Relaxed structures: NiB

A uniaxial stress strained NiB along [010]. Positive strain is tensile. The atoms and the rest of the lattice relaxed, so that the only stress is the imposed one.

NiB (Cmcm), -1.5% uniaxial strain along [010], relaxed in r2SCAN (our DFT code):
{"group": "Cmcm", "cell": {"a": 2.941, "b": 7.198, "c": 2.97}, "sites": [["B", "4c", 0, 0.432, 0.75], ["Ni", "4c", 0, 0.1466, 0.75]]}

NiB (Cmcm), -1.5% uniaxial strain along [010], relaxed in PBEsol (our DFT code):
{"group": "Cmcm", "cell": {"a": 2.915, "b": 7.197, "c": 2.975}, "sites": [["B", "4c", 0, 0.4319, 0.75], ["Ni", "4c", 0, 0.1467, 0.75]]}

NiB (Cmcm), -1.5% uniaxial strain along [010], relaxed in AM05 (VASP):
{"group": "Cmcm", "cell": {"a": 2.897, "b": 7.206, "c": 2.975}, "sites": [["B", "4c", 0, 0.4316, 0.75], ["Ni", "4c", 0, 0.1466, 0.75]]}

NiB (Cmcm), -1.5% uniaxial strain along [010], relaxed in TM (VASP):
{"group": "Cmcm", "cell": {"a": 2.917, "b": 7.226, "c": 2.96}, "sites": [["B", "4c", 0, 0.432, 0.75], ["Ni", "4c", 0, 0.1472, 0.75]]}

NiB (Cmcm), -1.5% uniaxial strain along [010], relaxed in HSE06 (our DFT code):
{"group": "Cmcm", "cell": {"a": 2.899, "b": 7.239, "c": 2.97}, "sites": [["B", "4c", 0, 0.4323, 0.75], ["Ni", "4c", 0, 0.1469, 0.75]]}

NiB (Cmcm), -1.5% uniaxial strain along [010], relaxed in HISS (our DFT code):
{"group": "Cmcm", "cell": {"a": 2.863, "b": 7.222, "c": 2.965}, "sites": [["B", "4c", 0, 0.4323, 0.75], ["Ni", "4c", 0, 0.1466, 0.75]]}

NiB (Cmcm), -3% uniaxial strain along [010], relaxed in r2SCAN (our DFT code):
{"group": "Cmcm", "cell": {"a": 2.96, "b": 7.088, "c": 2.981}, "sites": [["B", "4c", 0, 0.4323, 0.75], ["Ni", "4c", 0, 0.1465, 0.75]]}

NiB (Cmcm), -3% uniaxial strain along [010], relaxed in PBEsol (our DFT code):
{"group": "Cmcm", "cell": {"a": 2.935, "b": 7.087, "c": 2.985}, "sites": [["B", "4c", 0, 0.4321, 0.75], ["Ni", "4c", 0, 0.1465, 0.75]]}

NiB (Cmcm), -3% uniaxial strain along [010], relaxed in AM05 (VASP):
{"group": "Cmcm", "cell": {"a": 2.919, "b": 7.097, "c": 2.983}, "sites": [["B", "4c", 0, 0.4318, 0.75], ["Ni", "4c", 0, 0.1463, 0.75]]}

NiB (Cmcm), -3% uniaxial strain along [010], relaxed in TM (VASP):
{"group": "Cmcm", "cell": {"a": 2.937, "b": 7.116, "c": 2.968}, "sites": [["B", "4c", 0, 0.4322, 0.75], ["Ni", "4c", 0, 0.1471, 0.75]]}

NiB (Cmcm), -3% uniaxial strain along [010], relaxed in HSE06 (our DFT code):
{"group": "Cmcm", "cell": {"a": 2.919, "b": 7.129, "c": 2.978}, "sites": [["B", "4c", 0, 0.4324, 0.75], ["Ni", "4c", 0, 0.147, 0.75]]}

NiB (Cmcm), -3% uniaxial strain along [010], relaxed in HISS (our DFT code):
{"group": "Cmcm", "cell": {"a": 2.891, "b": 7.112, "c": 2.966}, "sites": [["B", "4c", 0, 0.4323, 0.75], ["Ni", "4c", 0, 0.1467, 0.75]]}

NiB (Cmcm), -4.5% uniaxial strain along [010], relaxed in r2SCAN (our DFT code):
{"group": "Cmcm", "cell": {"a": 2.98, "b": 6.978, "c": 2.993}, "sites": [["B", "4c", 0, 0.4327, 0.75], ["Ni", "4c", 0, 0.1463, 0.75]]}

NiB (Cmcm), -4.5% uniaxial strain along [010], relaxed in PBEsol (our DFT code):
{"group": "Cmcm", "cell": {"a": 2.957, "b": 6.977, "c": 2.996}, "sites": [["B", "4c", 0, 0.4325, 0.75], ["Ni", "4c", 0, 0.1463, 0.75]]}

NiB (Cmcm), -4.5% uniaxial strain along [010], relaxed in AM05 (VASP):
{"group": "Cmcm", "cell": {"a": 2.94, "b": 6.987, "c": 2.993}, "sites": [["B", "4c", 0, 0.4322, 0.75], ["Ni", "4c", 0, 0.1461, 0.75]]}

NiB (Cmcm), -4.5% uniaxial strain along [010], relaxed in TM (VASP):
{"group": "Cmcm", "cell": {"a": 2.96, "b": 7.006, "c": 2.979}, "sites": [["B", "4c", 0, 0.4326, 0.75], ["Ni", "4c", 0, 0.1467, 0.75]]}

NiB (Cmcm), -4.5% uniaxial strain along [010], relaxed in HSE06 (our DFT code):
{"group": "Cmcm", "cell": {"a": 2.938, "b": 7.019, "c": 2.989}, "sites": [["B", "4c", 0, 0.4328, 0.75], ["Ni", "4c", 0, 0.147, 0.75]]}

NiB (Cmcm), -4.5% uniaxial strain along [010], relaxed in HISS (our DFT code):
{"group": "Cmcm", "cell": {"a": 2.91, "b": 7.002, "c": 2.976}, "sites": [["B", "4c", 0, 0.4326, 0.75], ["Ni", "4c", 0, 0.1468, 0.75]]}

NiB (Cmcm), -4.5% uniaxial strain along [010], other dimensions held, relaxed in r2SCAN (our DFT code):
{"group": "Cmcm", "cell": {"a": 2.92, "b": 6.978, "c": 2.962}, "sites": [["B", "4c", 0, 0.4319, 0.75], ["Ni", "4c", 0, 0.1466, 0.75]]}

NiB (Cmcm), -4.5% uniaxial strain along [010], other dimensions held, relaxed in PBEsol (our DFT code):
{"group": "Cmcm", "cell": {"a": 2.892, "b": 6.977, "c": 2.968}, "sites": [["B", "4c", 0, 0.4318, 0.75], ["Ni", "4c", 0, 0.1466, 0.75]]}

NiB (Cmcm), -4.5% uniaxial strain along [010], other dimensions held, relaxed in AM05 (VASP):
{"group": "Cmcm", "cell": {"a": 2.872, "b": 6.987, "c": 2.97}, "sites": [["B", "4c", 0, 0.4315, 0.75], ["Ni", "4c", 0, 0.1465, 0.75]]}

NiB (Cmcm), -4.5% uniaxial strain along [010], other dimensions held, relaxed in TM (VASP):
{"group": "Cmcm", "cell": {"a": 2.894, "b": 7.006, "c": 2.954}, "sites": [["B", "4c", 0, 0.4319, 0.75], ["Ni", "4c", 0, 0.1472, 0.75]]}

NiB (Cmcm), -4.5% uniaxial strain along [010], other dimensions held, relaxed in HSE06 (our DFT code):
{"group": "Cmcm", "cell": {"a": 2.873, "b": 7.019, "c": 2.966}, "sites": [["B", "4c", 0, 0.432, 0.75], ["Ni", "4c", 0, 0.1471, 0.75]]}

NiB (Cmcm), -4.5% uniaxial strain along [010], other dimensions held, relaxed in HISS (our DFT code):
{"group": "Cmcm", "cell": {"a": 2.843, "b": 7.002, "c": 2.957}, "sites": [["B", "4c", 0, 0.4319, 0.75], ["Ni", "4c", 0, 0.147, 0.75]]}
